Relaxed structures: YScGaN3

In YScGaN3, one Sc atom in 4 was replaced by Ca, Cd or Pb. All runs used one cell of 24 atoms, in which the atoms and the lattice relaxed.

Ca substituting for Sc in YScGaN3 (P3m1), 1 in 4, relaxed in PBEsol:
{"group": "P3m1", "cell": {"a": 6.511, "c": 7.739}, "sites": [["Ca", "1a", 0, 0, 0.6457], ["Ga", "1b", "1/3", "2/3", 0.3449], ["Ga", "3d", 0.3347, 0.1674, 0.3379], ["N", "1a", 0, 0, 0.1903], ["N", "1b", "1/3", "2/3", 0.821], ["N", "1c", "2/3", "1/3", 0.4934], ["N", "3d", 0.1744, 0.3488, 0.4853], ["N", "3d", 0.345, 0.1725, 0.8261], ["N", "3d", 0.5007, 0.0014, 0.188], ["Sc", "3d", 0.5007, 0.0015, 0.6534], ["Y", "1c", "2/3", "1/3", 0.0097], ["Y", "3d", 0.1668, 0.3337, 0.0075]]}

Cd substituting for Sc in YScGaN3 (P3m1), 1 in 4, relaxed in PBEsol:
{"group": "P3m1", "cell": {"a": 6.489, "c": 7.721}, "sites": [["Cd", "1a", 0, 0, 0.6691], ["Ga", "1b", "1/3", "2/3", 0.3343], ["Ga", "3d", 0.3268, 0.1634, 0.3401], ["N", "1a", 0, 0, 0.1847], ["N", "1b", "1/3", "2/3", 0.8167], ["N", "1c", "2/3", "1/3", 0.495], ["N", "3d", 0.0017, 0.5008, 0.1895], ["N", "3d", 0.1695, 0.3391, 0.4829], ["N", "3d", 0.3506, 0.1753, 0.8278], ["Sc", "3d", 0.5013, 0.0027, 0.6508], ["Y", "1c", "2/3", "1/3", 0.013], ["Y", "3d", 0.1667, 0.3335, 0.0046]]}

Pb substituting for Sc in YScGaN3 (P3m1), 1 in 4, relaxed in PBEsol:
{"group": "P3m1", "cell": {"a": 6.527, "c": 7.775}, "sites": [["Ga", "1b", "1/3", "2/3", 0.3353], ["Ga", "3d", 0.3335, 0.1667, 0.3365], ["N", "1a", 0, 0, 0.187], ["N", "1b", "1/3", "2/3", 0.8188], ["N", "1c", "2/3", "1/3", 0.4931], ["N", "3d", 0.0013, 0.5007, 0.1886], ["N", "3d", 0.1718, 0.3437, 0.4837], ["N", "3d", 0.3505, 0.1753, 0.8277], ["Pb", "1a", 0, 0, 0.6609], ["Sc", "3d", 0.5006, 0.0012, 0.6523], ["Y", "1c", "2/3", "1/3", 0.0135], ["Y", "3d", 0.1676, 0.3352, 0.0083]]}
